Crystal record: CaCu2In (Pmma)

The starting structure is a calculated one from the Alexandria database (agm002203457).

Method
Structure relaxed by r2SCAN in our DFT code. Also run on that structure: the hybrid HISS (our DFT code). Relaxed separately: PBEsol (our DFT code) and the machine-learned potential PET-OMat-S.

Computing times, on virtual CPUs of a shared AMD EPYC server
Method | k-points | One run
r2SCAN (our DFT code) | 7×9×5 | 74 s on 1 CPU
r2SCAN (VASP) | 7×9×5 | not given
PBEsol (our DFT code) | 7×9×5 | 41 s on 1 CPU
MGGAC (VASP) | 7×9×5 | not given
r2SCAN+D4 (our DFT code) | 7×9×5 | 42 s on 1 CPU
HSE06 (our DFT code) | 7×9×5 | 82 s on 8 CPUs
HISS (our DFT code) | 7×9×5 | 1.7 min on 8 CPUs
PET-OMat-S | n/a | under 1 s on 1 CPU
One run is the wall time to compute the 8-atom cell from scratch, at fixed geometry with those k-points, plus any analysis of its bands, orbitals and charges, which differs between methods.

HISS tends to make a metal's bands too wide and its moments too large, so a GGA is often nearer to measurement. HISS is a doubly range-separated hybrid on PBE, with exact exchange only at middle range. The density of states is a broadened average over interpolated bands, and can be 20% or more from the value at the Fermi level itself.

Structure
The crystal is orthorhombic (Pmma). Its primitive cell in extended XYZ format, in Å:
8
Lattice="5.1507 0 0 0 4.1015 0 0 0 7.2256" pbc="T T T"
Ca 3.863 0 2.156
Ca 1.288 0 5.07
Cu 2.575 2.051 0
Cu 0 2.051 0
Cu 3.863 0 6.522
Cu 1.288 0 0.703
In 3.863 2.051 4.726
In 1.288 2.051 2.499

Properties
Property | Method and value
Formation energy (eV/atom) | r2SCAN gives −0.277, PBEsol gives −0.251, PET-OMat-S gives −0.246
Volume per atom (Å³) | r2SCAN gives 19.08, PBEsol gives 18.61, PET-OMat-S gives 19.55
Bulk modulus (GPa) | PBEsol gives 67, PET-OMat-S gives 56
Density of states at E_F (states/eV per atom) | r2SCAN gives 0.39, PBEsol gives 0.42, HISS gives 0.31
Shear modulus (GPa) | PBEsol gives 32, PET-OMat-S gives 30
Debye temperature from elasticity (K) | PBEsol gives 284, PET-OMat-S gives 274
Highest phonon at Γ (cm⁻¹) | PBEsol gives 232, PET-OMat-S gives 218

It has no band gap in r2SCAN. It has none in HSE06 or HISS either.

Stability
At 0 K, PBEsol finds no imaginary vibration at the zone centre.